Relaxed structures: CdI2

Sheets with different numbers of (0001) layers were taken from layered CdI2, stacked as in the bulk. Each sheet stands free in vacuum, and its atoms and in-plane lattice relaxed.

CdI2 (P-3m1), relaxed in PBEsol+D3(BJ) (SIESTA):
{"group": "P-3m1", "cell": {"a": 4.17, "c": 6.589}, "sites": [["Cd", "1a", 0, 0, 0], ["I", "2d", "1/3", "2/3", 0.2619]]}

A sheet of CdI2 (P-3m1), 1 layer, relaxed in PBEsol+D3(BJ) (SIESTA):
3
Lattice="4.171 0 0 -2.0855 3.6122 0 0 0 16.4641" pbc="T T F"
I 0 2.408 6.493
Cd 0 0 8.232
I 2.086 1.204 9.971

A sheet of CdI2 (P-3m1), 2 layers, relaxed in PBEsol+D3(BJ) (SIESTA):
6
Lattice="4.1697 0 0 -2.0849 3.6111 0 0 0 23.2743" pbc="T T F"
I 0 2.407 6.597
Cd 0 0 8.333
I 2.085 1.204 10.063
I 0 2.407 13.211
Cd 0 0 14.941
I 2.085 1.204 16.677

A sheet of CdI2 (P-3m1), 4 layers, relaxed in PBE+D3(BJ) (GPAW):
12
Lattice="4.2374 0 0 -2.1187 3.6697 0 0 0 36.8949" pbc="T T F"
I 0 2.446 6.412
Cd 0 0 8.15
I 2.119 1.223 9.883
I 0 2.446 13.282
Cd 0 0 15.014
I 2.119 1.223 16.747
I 0 2.446 20.148
Cd 0 0 21.881
I 2.119 1.223 23.613
I 0 2.446 27.011
Cd 0 0 28.745
I 2.119 1.223 30.483

A sheet of CdI2 (P-3m1), 4 layers, relaxed in PBEsol+D3(BJ) (SIESTA):
12
Lattice="4.1698 0 0 -2.0849 3.6112 0 0 0 36.8949" pbc="T T F"
I 0 2.407 6.816
Cd 0 0 8.552
I 2.085 1.204 10.282
I 0 2.407 13.426
Cd 0 0 15.152
I 2.085 1.204 16.878
I 0 2.407 20.017
Cd 0 0 21.743
I 2.085 1.204 23.468
I 0 2.407 26.613
Cd 0 0 28.343
I 2.085 1.204 30.079
